Relaxed structures: TaNi2

In TaNi2, every Ni atom was replaced by As, Mo or W. Each began in the structure of TaNi2, and the atoms and the lattice relaxed within its symmetry.

TaAs2 (I4/mmm), relaxed in PBE (GPAW):
{"group": "I4/mmm", "cell": {"a": 3.439, "c": 8.592}, "sites": [["As", "4e", 0, 0, 0.3385], ["Ta", "2a", 0, 0, 0]]}

TaMo2 (I4/mmm), relaxed in PBE (GPAW):
{"group": "I4/mmm", "cell": {"a": 3.201, "c": 9.657}, "sites": [["Mo", "4e", 0, 0, 0.3293], ["Ta", "2a", 0, 0, 0]]}

TaW2 (I4/mmm), relaxed in PBE (GPAW):
{"group": "I4/mmm", "cell": {"a": 3.214, "c": 9.71}, "sites": [["Ta", "2a", 0, 0, 0], ["W", "4e", 0, 0, 0.3294]]}

TaW2 (I4/mmm), held on the lattice of TaNi2, relaxed in PBE (GPAW):
{"group": "I4/mmm", "cell": {"a": 3.176, "c": 7.894}, "sites": [["Ta", "2a", 0, 0, 0], ["W", "4e", 0, 0, 0.3325]]}
